Relaxed structures: MgScPd4Sn2

One point defect at a time was put into MgScPd4Sn2: Mg vacancy; Mg-on-Sc antisite; Sn vacancy. The perfect cell has 32 atoms. Its lattice was held, and the atoms relaxed.

A neutral Mg vacancy in MgScPd4Sn2 (R-3m), 32-atom cell, relaxed in r2SCAN:
{"group": "R-3m", "cell": {"a": 9.185, "c": 22.508}, "sites": [["Mg", "9e", 0, 0.5, 0], ["Pd", "6c", 0, 0, 0.1273], ["Pd", "6c", 0, 0, 0.376], ["Pd", "18h", 0.0021, 0.501, 0.1251], ["Pd", "18h", 0.0049, 0.5024, 0.3753], ["Sc", "3b", 0, 0, 0.5], ["Sc", "9d", 0, 0.5, 0.5], ["Sn", "6c", 0, 0, 0.2511], ["Sn", "18h", 0.0068, 0.5034, 0.7478]]}

A neutral Mg vacancy in MgScPd4Sn2 (R-3m), 32-atom cell, relaxed in PBEsol:
{"group": "R-3m", "cell": {"a": 9.128, "c": 22.37}, "sites": [["Mg", "9e", 0, 0.5, 0], ["Pd", "6c", 0, 0, 0.1267], ["Pd", "6c", 0, 0, 0.376], ["Pd", "18h", 0.0021, 0.501, 0.1252], ["Pd", "18h", 0.0038, 0.5019, 0.3753], ["Sc", "3b", 0, 0, 0.5], ["Sc", "9d", 0, 0.5, 0.5], ["Sn", "6c", 0, 0, 0.2509], ["Sn", "18h", 0.0068, 0.5034, 0.7479]]}

A neutral Mg-on-Sc antisite in MgScPd4Sn2 (R-3m), 32-atom cell, relaxed in r2SCAN:
{"group": "R-3m", "cell": {"a": 9.185, "c": 22.508}, "sites": [["Mg", "3a", 0, 0, 0], ["Mg", "3b", 0, 0, 0.5], ["Mg", "9d", 0, 0.5, 0.5], ["Pd", "6c", 0, 0, 0.1245], ["Pd", "6c", 0, 0, 0.3738], ["Pd", "18h", 0.0001, 0.5, 0.8746], ["Pd", "18h", 0.001, 0.5005, 0.3755], ["Sc", "9e", 0, 0.5, 0], ["Sn", "6c", 0, 0, 0.2484], ["Sn", "18h", 0.0006, 0.5003, 0.7503]]}

A neutral Mg-on-Sc antisite in MgScPd4Sn2 (R-3m), 32-atom cell, relaxed in PBEsol:
{"group": "R-3m", "cell": {"a": 9.128, "c": 22.37}, "sites": [["Mg", "3a", 0, 0, 0], ["Mg", "3b", 0, 0, 0.5], ["Mg", "9d", 0, 0.5, 0.5], ["Pd", "6c", 0, 0, 0.1246], ["Pd", "6c", 0, 0, 0.3738], ["Pd", "18h", 0.0001, 0.5001, 0.8747], ["Pd", "18h", 0.0011, 0.5005, 0.3754], ["Sc", "9e", 0, 0.5, 0], ["Sn", "6c", 0, 0, 0.2485], ["Sn", "18h", 0.0003, 0.5001, 0.7502]]}

A neutral Sn vacancy in MgScPd4Sn2 (R-3m), 32-atom cell, relaxed in r2SCAN:
{"group": "R3m", "cell": {"a": 9.185, "c": 22.508}, "sites": [["Mg", "3a", 0, 0, 0.5001], ["Mg", "9b", 0.1698, 0.3395, 0.8346], ["Pd", "3a", 0, 0, 0.1246], ["Pd", "3a", 0, 0, 0.3751], ["Pd", "3a", 0, 0, 0.6259], ["Pd", "3a", 0, 0, 0.8755], ["Pd", "9b", 0.0002, 0.5001, 0.375], ["Pd", "9b", 0.167, 0.3339, 0.4584], ["Pd", "9b", 0.1683, 0.3366, 0.2082], ["Pd", "9b", 0.1688, 0.3375, 0.958], ["Sc", "3a", 0, 0, 0.0003], ["Sc", "9b", 0.0057, 0.5029, 0.9984], ["Sn", "3a", 0, 0, 0.7511], ["Sn", "9b", 0.0007, 0.5003, 0.2494], ["Sn", "9b", 0.1668, 0.3335, 0.0839]]}

A neutral Sn vacancy in MgScPd4Sn2 (R-3m), 32-atom cell, relaxed in PBEsol:
{"group": "R3m", "cell": {"a": 9.128, "c": 22.37}, "sites": [["Mg", "3a", 0, 0, 0.4996], ["Mg", "9b", 0.1705, 0.341, 0.835], ["Pd", "3a", 0, 0, 0.1236], ["Pd", "3a", 0, 0, 0.3727], ["Pd", "3a", 0, 0, 0.6258], ["Pd", "3a", 0, 0, 0.8755], ["Pd", "9b", 0.1667, 0.3334, 0.7087], ["Pd", "9b", 0.1673, 0.3345, 0.4586], ["Pd", "9b", 0.1684, 0.3368, 0.2084], ["Pd", "9b", 0.1696, 0.3391, 0.958], ["Sc", "3a", 0, 0, 0], ["Sc", "9b", 0.0049, 0.5024, 0.9985], ["Sn", "3a", 0, 0, 0.751], ["Sn", "9b", 0.0003, 0.5001, 0.2498], ["Sn", "9b", 0.1673, 0.3346, 0.0838]]}
